Relaxed structures: InScO3

Hydrostatic pressure was applied to InScO3. The atoms and the lattice relaxed at each pressure.

InScO3 (C2/m), at 2.5 GPa, relaxed in PBEsol (VASP):
{"group": "C2/m", "cell": {"a": 11.884, "b": 3.198, "c": 6.785, "beta": 105.83}, "sites": [["In", "4i", 0.1358, 0, 0.8252], ["O", "4i", 0.022, 0.5, 0.7923], ["O", "4i", 0.1593, 0, 0.5242], ["O", "4i", 0.2084, 0, 0.1503], ["Sc", "4i", 0.1492, 0.5, 0.3316]]}

InScO3 (C2/m), at 5 GPa, relaxed in PBEsol (VASP):
{"group": "C2/m", "cell": {"a": 11.804, "b": 3.183, "c": 6.75, "beta": 105.57}, "sites": [["In", "4i", 0.1355, 0, 0.8264], ["O", "4i", 0.0215, 0.5, 0.7948], ["O", "4i", 0.1584, 0, 0.5244], ["O", "4i", 0.2091, 0, 0.1511], ["Sc", "4i", 0.1494, 0.5, 0.3318]]}

InScO3 (C2/m), at 10 GPa, relaxed in PBEsol (VASP):
{"group": "C2/m", "cell": {"a": 11.565, "b": 3.156, "c": 6.695, "beta": 103.82}, "sites": [["In", "4i", 0.1344, 0, 0.8336], ["O", "4i", 0.019, 0.5, 0.7994], ["O", "4i", 0.1564, 0, 0.5286], ["O", "4i", 0.2105, 0, 0.1538], ["Sc", "4i", 0.1499, 0.5, 0.3372]]}
